Orthorhombic MgIn2GaSn2 from first principles

The starting structure is a calculated one from the Alexandria database (agm004755290).

r2SCAN: meta-GGA DFT (our DFT code), gave the structure
PBEsol: plane-wave DFT (our DFT code), relaxed for itself
PET-OMat-S: machine-learned potential, relaxed for itself
r2SCAN+D3(BJ): meta-GGA DFT (our DFT code), relaxed for itself

Computing times, on virtual CPUs of a shared AMD EPYC server
Method | k-points | One run
r2SCAN (our DFT code) | 6×6×6 | 2 min on 1 CPU
r2SCAN (GPAW) | 6×6×6 | not given
PBEsol (our DFT code) | 6×6×6 | 65 s on 1 CPU
r2SCAN+D3(BJ) (our DFT code) | 6×6×6 | 62 s on 1 CPU
HSE06 (our DFT code) | 6×6×6 | 76 s on 12 CPUs
PET-OMat-S | n/a | under 1 s on 1 CPU
One run is the wall time to compute the 12-atom cell from scratch, at fixed geometry with those k-points, plus any analysis of its bands, orbitals and charges, which differs between methods.

The density of states is a broadened average over interpolated bands, and can be 20% or more from the value at the Fermi level itself.

The crystal is orthorhombic, Ibam (No. 72), with a = 6.508 Å, b = 14.401 Å, c = 6.491 Å. Its sites are Mg 4a (0, 0, 1/4); Ga 4b (0, 1/2, 1/4); In 8j (0.263, 0.3362, 0); Sn 8j (0.269, 0.1284, 0).

Property | r2SCAN | PBEsol | PET-OMat-S | r2SCAN+D3(BJ)
Formation energy (eV/atom) | 0.009 | −0.035 | −0.025 | 0.000
Volume per atom (Å³) | 25.34 | 24.68 | 26.47 | 24.76
Bulk modulus (GPa) | n/a | 44 | 38 | n/a
Density of states within 0.4 eV of E_F (states/eV per atom) | 0.34 | 0.39 | n/a | 0.34
Highest phonon at Γ (cm⁻¹) | n/a | 236 | 214 | n/a

It has no band gap in r2SCAN. It has none in HSE06 either. With 7×7×7 k-points in place of 6×6×6, r2SCAN gives a density of states within 0.4 eV of E_F of 0.37 states/eV per atom.

At 0 K, PET-OMat-S finds no imaginary vibration in a supercell of 48 atoms.